Relaxed structures: LaPt5

The amount of Cu in LaPt5 was varied, by putting it in place of one Pt atom (6-fold site) in cells of 36, 18 and 12 atoms. In each cell the atoms and the lattice relaxed.

LaPt5 (P6/mmm), relaxed in SCAN (VASP):
{"group": "P6/mmm", "cell": {"a": 5.378, "c": 4.314}, "sites": [["La", "1a", 0, 0, 0], ["Pt", "2c", "1/3", "2/3", 0], ["Pt", "3g", 0, 0.5, 0.5]]}

Cu substituting for Pt (6-fold site) in LaPt5 (P6/mmm), 3.33% Cu, relaxed in PBE (VASP):
{"group": "P-62m", "cell": {"a": 9.436, "c": 8.827}, "sites": [["Cu", "1a", 0, 0, 0], ["La", "3f", 0, 0.6623, 0], ["La", "3g", 0, 0.6645, 0.5], ["Pt", "1b", 0, 0, 0.5], ["Pt", "2c", "1/3", "2/3", 0], ["Pt", "2d", "1/3", "2/3", 0.5], ["Pt", "3f", 0, 0.3274, 0], ["Pt", "3g", 0, 0.3316, 0.5], ["Pt", "6i", 0, 0.1641, 0.2474], ["Pt", "12l", 0.1668, 0.4987, 0.2494]]}

Cu substituting for Pt (6-fold site) in LaPt5 (P6/mmm), 6.67% Cu, relaxed in PBE (VASP):
{"group": "R32", "cell": {"a": 9.425, "c": 13.226}, "sites": [["Cu", "3b", 0, 0, 0.5], ["La", "9e", 0, 0.6617, 0.5], ["Pt", "6c", 0, 0, 0.1668], ["Pt", "9d", 0, 0.1676, 0], ["Pt", "9e", 0, 0.3253, 0.5], ["Pt", "18f", 0.0004, 0.165, 0.3341]]}

Cu substituting for Pt (6-fold site) in LaPt5 (P6/mmm), 10% Cu, relaxed in PBE (VASP):
12
Lattice="5.4374 0 0 -2.7187 4.7089 0 0 0 8.7735" pbc="T T T"
La 0 0 0
Pt 2.719 1.57 0
Cu 0 3.139 0
Pt -1.348 2.361 2.155
Pt 1.348 2.361 2.155
Pt 0 4.695 2.155
La 0 0 4.387
Pt 2.719 1.57 4.387
Pt 0 3.139 4.387
Pt -1.348 2.361 6.619
Pt 1.348 2.361 6.619
Pt 0 4.695 6.619

Cu substituting for Pt (6-fold site) in LaPt5 (P6/mmm), 10% Cu, relaxed in SCAN (VASP):
12
Lattice="5.3639 0 0 -2.6819 4.6452 0 0 0 8.5388" pbc="T T T"
La 0 0 0
Pt 2.682 1.548 0
Cu 0 3.097 0
Pt -1.328 2.33 2.102
Pt 1.328 2.33 2.102
Pt 0 4.63 2.102
La 0 0 4.269
Pt 2.682 1.548 4.269
Pt 0 3.097 4.269
Pt -1.328 2.33 6.437
Pt 1.328 2.33 6.437
Pt 0 4.63 6.437

Cu substituting for Pt (6-fold site) in LaPt5 (P6/mmm), 10% Cu, relaxed in PW91 (SIESTA):
12
Lattice="5.4411 0 0 -2.7206 4.7121 0 0 0 8.7741" pbc="T T T"
La 0 0 0
Pt 2.721 1.571 0
Cu 0 3.141 0
Pt -1.348 2.363 2.154
Pt 1.348 2.363 2.154
Pt 0 4.698 2.154
La 0 0 4.387
Pt 2.721 1.571 4.387
Pt 0 3.141 4.387
Pt -1.348 2.363 6.62
Pt 1.348 2.363 6.62
Pt 0 4.698 6.62
